Relaxed structures: Ga4Al2P5As

In Ga4Al2P5As, every Ga atom was replaced by B or In. Each began in the structure of Ga4Al2P5As, and the atoms and the lattice relaxed within its symmetry.

In4Al2P5As (Pmm2), held on the lattice of Ga4Al2P5As, relaxed in PBEsol:
{"group": "Pmm2", "cell": {"a": 3.879, "b": 3.88, "c": 16.444}, "sites": [["Al", "1a", 0, 0, 0.0017], ["Al", "1a", 0, 0, 0.3335], ["As", "1c", 0.5, 0, 0.2552], ["In", "1a", 0, 0, 0.6678], ["In", "1d", 0.5, 0.5, 0.1614], ["In", "1d", 0.5, 0.5, 0.4938], ["In", "1d", 0.5, 0.5, 0.8418], ["P", "1b", 0, 0.5, 0.0737], ["P", "1b", 0, 0.5, 0.4058], ["P", "1b", 0, 0.5, 0.7548], ["P", "1c", 0.5, 0, 0.5808], ["P", "1c", 0.5, 0, 0.9297]]}
